Relaxed structures: YScGa

In YScGa, one Y atom in 8 was replaced by Sr, Zr or Sm. All runs used one cell of 24 atoms, in which the atoms and the lattice relaxed.

YScGa (P4/nmm), relaxed in PBEsol:
{"group": "P4/nmm", "origin": 2, "cell": {"a": 4.247, "c": 7.726}, "sites": [["Ga", "2c", 0.25, 0.25, 0.7463], ["Sc", "2a", 0.25, 0.75, 0], ["Y", "2c", 0.25, 0.25, 0.356]]}

Sr substituting for Y in YScGa (P4/nmm), 1 in 8, relaxed in PBEsol:
{"group": "I4mm", "cell": {"a": 8.636, "c": 15.255}, "sites": [["Ga", "2a", 0, 0, 0.3865], ["Ga", "2a", 0, 0, 0.878], ["Ga", "4b", 0, 0.5, 0.3704], ["Ga", "8c", 0.2438, 0.2438, 0.6246], ["Sc", "8d", 0, 0.255, 0.9982], ["Sc", "8d", 0, 0.2551, 0.4997], ["Sr", "2a", 0, 0, 0.1854], ["Y", "2a", 0, 0, 0.6759], ["Y", "4b", 0, 0.5, 0.1755], ["Y", "8c", 0.246, 0.246, 0.8231]]}

Zr substituting for Y in YScGa (P4/nmm), 1 in 8, relaxed in PBEsol:
{"group": "I4mm", "cell": {"a": 8.416, "c": 15.436}, "sites": [["Ga", "2a", 0, 0, 0.3638], ["Ga", "2a", 0, 0, 0.8699], ["Ga", "4b", 0, 0.5, 0.3755], ["Ga", "8c", 0.2431, 0.2431, 0.1286], ["Sc", "8d", 0, 0.2463, 0.0015], ["Sc", "8d", 0, 0.2469, 0.5003], ["Y", "2a", 0, 0, 0.6776], ["Y", "4b", 0, 0.5, 0.1798], ["Y", "8c", 0.2476, 0.2476, 0.3213], ["Zr", "2a", 0, 0, 0.1714]]}

Sm substituting for Y in YScGa (P4/nmm), 1 in 8, spin-polarized, relaxed in PBEsol:
{"group": "I4mm", "cell": {"a": 8.573, "c": 15.282}, "sites": [["Ga", "2a", 0, 0, 0.3793], ["Ga", "2a", 0, 0, 0.8741], ["Ga", "4b", 0, 0.5, 0.3733], ["Ga", "8c", 0.247, 0.247, 0.6252], ["Sc", "8d", 0, 0.25, 0], ["Sc", "8d", 0, 0.2516, 0.4996], ["Sm", "2a", 0, 0, 0.1815], ["Y", "2a", 0, 0, 0.6764], ["Y", "4b", 0, 0.5, 0.1773], ["Y", "8c", 0.2491, 0.2491, 0.8221]]}
